Relaxed structures: InGaS2

A second layer was laid on a sheet of InGaS2, in different stackings. The atoms and the in-plane lattice relaxed, and the threefold axis kept the layers from sliding.

A sheet of InGaS2, two layers, parallel, S over Ga, relaxed in PBE+D3(BJ) (VASP):
8
Lattice="0 3.7298 0 -3.2301 -1.8649 0 0 0 25.8254" pbc="T T F"
S 0 0 6.479
In -2.153 0 7.754
Ga -2.153 0 10.38
S -1.077 1.865 11.412
S -2.153 0 14.412
In -1.077 1.865 15.682
Ga -1.077 1.865 18.309
S 0 0 19.346

A sheet of InGaS2, two layers, parallel, S over a deeper S, relaxed in PBE+D3(BJ) (VASP):
8
Lattice="0 3.7322 0 -3.2322 -1.8661 0 0 0 25.8254" pbc="T T F"
S 0 0 6.512
In -2.155 0 7.786
Ga -2.155 0 10.412
S -1.077 1.866 11.443
S 0 0 14.382
In -2.155 0 15.651
Ga -2.155 0 18.277
S -1.077 1.866 19.313
